Relaxed structures: Cd7Se3Te4

In Cd7Se3Te4, one Se atom in 6 (site 2 of 3) was replaced by Cl or Sb. All runs used one cell of 28 atoms, in which the atoms and the lattice relaxed.

Cd7Se3Te4 (P1), relaxed in LDA (CP2K):
28
Lattice="-7.3545 2.2257 -0.0202 -0.0021 8.8961 -0.0003 1.3019 -4.4479 -13.1925" pbc="T T T"
Cd -6.003 2.225 -13.069
Cd -6.004 6.673 -13.069
Se 0.673 -2.224 -11.787
Se 0.672 2.224 -11.787
Cd -1.929 -2.223 -11.337
Cd -1.93 2.225 -11.337
Se -2.627 0.001 -10.08
Se -2.628 4.449 -10.08
Cd -5.219 0.001 -9.62
Cd -5.22 4.449 -9.62
Te -5.984 2.225 -8.15
Te -5.985 6.673 -8.15
Cd -1.392 0.001 -7.77
Cd -1.393 4.449 -7.77
Te -2.03 2.225 -6.234
Te -2.031 6.673 -6.234
Cd -4.742 2.225 -5.663
Cd -4.743 6.673 -5.663
Te -5.396 4.45 -4.142
Te -5.397 8.898 -4.142
Cd -0.787 2.225 -3.75
Cd -0.788 6.673 -3.751
Te -1.426 0.001 -2.22
Te -1.427 4.449 -2.22
Cd -4.15 4.449 -1.647
Cd -4.151 8.897 -1.647
Se -4.715 2.225 -0.331
Se -4.716 6.673 -0.331

Sb substituting for Se (site 2 of 3) in Cd7Se3Te4 (P1), 1 in 6, relaxed in r2SCAN (our DFT code):
28
Lattice="-7.4607 2.2314 0.0009 0.035 9.0419 0.0012 1.3415 -4.5174 -13.5851" pbc="T T T"
Cd -6.02 -2.258 -13.465
Cd -6.012 2.243 -13.391
Se 0.778 2.309 -12.166
Se 0.707 -2.265 -12.147
Cd -1.987 -2.285 -11.739
Cd -1.885 2.284 -11.716
Se -2.624 4.518 -10.374
Sb -2.629 0.011 -10.323
Cd -5.387 -0.076 -9.86
Cd -5.259 4.478 -9.913
Te -6.062 2.231 -8.364
Te -6.074 6.697 -8.35
Cd -1.426 4.503 -8.002
Cd -1.441 0.002 -7.858
Te -2.02 2.29 -6.319
Te -2.001 6.731 -6.341
Cd -4.802 2.253 -5.834
Cd -4.775 6.738 -5.839
Te -5.434 9.014 -4.311
Te -5.441 4.499 -4.249
Cd -0.765 2.284 -3.791
Cd -0.748 6.753 -3.811
Te -1.421 -0.006 -2.286
Te -1.4 4.526 -2.219
Cd -4.173 9.011 -1.778
Cd -4.183 4.525 -1.691
Se -4.758 2.22 -0.433
Se -4.745 6.801 -0.382

Sb substituting for Se (site 2 of 3) in Cd7Se3Te4 (P1), 1 in 6, relaxed in PBEsol (our DFT code):
28
Lattice="-7.4063 2.2153 0.0083 0.0228 8.9369 0.0014 1.3506 -4.467 -13.4466" pbc="T T T"
Cd -5.946 -2.23 -13.324
Cd -5.953 2.218 -13.25
Se 0.713 -2.249 -12.032
Se 0.779 2.275 -12.04
Cd -1.94 -2.259 -11.615
Cd -1.855 2.257 -11.588
Se -2.608 4.465 -10.26
Sb -2.618 0.006 -10.213
Cd -5.334 -0.044 -9.754
Cd -5.22 4.437 -9.793
Te -6.024 2.225 -8.255
Te -6.039 6.641 -8.26
Cd -1.414 4.452 -7.912
Cd -1.412 0.011 -7.778
Te -1.996 6.661 -6.278
Te -2.011 2.267 -6.248
Cd -4.761 2.235 -5.765
Cd -4.744 6.668 -5.783
Te -5.403 8.914 -4.261
Te -5.404 4.458 -4.199
Cd -0.753 2.257 -3.755
Cd -0.745 6.674 -3.78
Te -1.405 -0.009 -2.264
Te -1.393 4.473 -2.199
Cd -4.142 8.907 -1.76
Cd -4.147 4.477 -1.673
Se -4.716 2.196 -0.424
Se -4.715 6.724 -0.368

Sb substituting for Se (site 2 of 3) in Cd7Se3Te4 (P1), 1 in 6, relaxed in LDA (CP2K):
28
Lattice="-7.3588 2.2025 0.0072 0.0214 8.8813 0.0013 1.3405 -4.4393 -13.3556" pbc="T T T"
Cd -5.906 -2.215 -13.231
Cd -5.915 2.205 -13.157
Se 0.706 -2.236 -11.95
Se 0.77 2.262 -11.958
Cd -1.926 -2.242 -11.531
Cd -1.846 2.239 -11.504
Sb -2.603 0.005 -10.151
Se -2.593 4.438 -10.197
Cd -5.293 -0.04 -9.694
Cd -5.187 4.411 -9.73
Te -5.989 2.213 -8.202
Te -6.003 6.603 -8.21
Cd -1.409 4.425 -7.864
Cd -1.409 0.01 -7.738
Te -1.998 2.251 -6.21
Te -1.985 6.621 -6.239
Cd -4.732 2.223 -5.727
Cd -4.717 6.626 -5.747
Te -5.37 4.432 -4.169
Te -5.369 8.859 -4.232
Cd -0.743 6.632 -3.755
Cd -0.752 2.242 -3.73
Te -1.396 -0.01 -2.245
Te -1.385 4.446 -2.18
Cd -4.123 4.451 -1.657
Cd -4.119 8.852 -1.744
Se -4.682 2.182 -0.418
Se -4.684 6.683 -0.361
